KMgBiBr6 (P312)

This crystal was derived from CsCdBiBr6 (P312) by replacing Cd by Mg, then replacing Cs by K.

Structure relaxed by HSE06 in our DFT code. Relaxed separately: r2SCAN (our DFT code) and the machine-learned potential PET-OMat-S.

Computing times, on virtual CPUs of a shared AMD EPYC server
Method | k-points | One run
HSE06 (our DFT code) | 4×4×3 | 68 s on 2 CPUs
r2SCAN (our DFT code) | 4×4×3 | 36 s on 1 CPU
HLE17 (VASP) | 4×4×3 | not given
LAK (VASP) | 4×4×3 | not given
r2SCAN0 (our DFT code) | 2×2×2 | 69 s on 1 CPU
PET-OMat-S | n/a | under 1 s on 1 CPU
One run is the wall time to compute the 9-atom cell from scratch, at fixed geometry with those k-points, plus any analysis of its bands, orbitals and charges, which differs between methods. Semilocal runs correct the energies, forces and stresses of r2SCAN0 (our DFT code) for a coarse k-mesh, and a single run's time leaves them out.

Spin-orbit coupling is left out of the properties listed below, though the crystal holds Bi. The formation energy's elemental references include the Br2 molecule.

The crystal is trigonal (P312). Its primitive cell in fractional coordinates:
a, b, c = 7.195, 7.195, 7.302 Å; α, β, γ = 90°, 90°, 120°
Br 0.3774 0.0189 0.7168
Br 0.9811 0.3585 0.7168
Br 0.6415 0.6226 0.7168
Br 0.9811 0.6226 0.2832
Br 0.6415 0.0189 0.2832
Br 0.3774 0.3585 0.2832
Mg 0.6667 0.3333 0.5
K 0 0 0
Bi 0.3333 0.6667 0.5

K has 6 Br at 3.36 Å; Mg has 6 Br at 2.69 Å; Bi has 6 Br at 2.87 Å.

At 0 K, HSE06 finds no imaginary vibration at the zone centre, though PBEsol in the program VASP finds a vibration that is very soft or unstable.

Property | HSE06 | r2SCAN | PET-OMat-S
Band gap (eV) | 4.31 | 3.85 | n/a
Formation energy (eV/atom) | −1.392 | −1.516 | −1.385
Volume per atom (Å³) | 36.38 | 35.44 | 37.21
Bulk modulus (GPa) | n/a | n/a | 12
Shear modulus (GPa) | n/a | n/a | 5

In HSE06 the gap is indirect. LDA in our DFT code disagrees on the volume per atom, giving 31.95 Å³.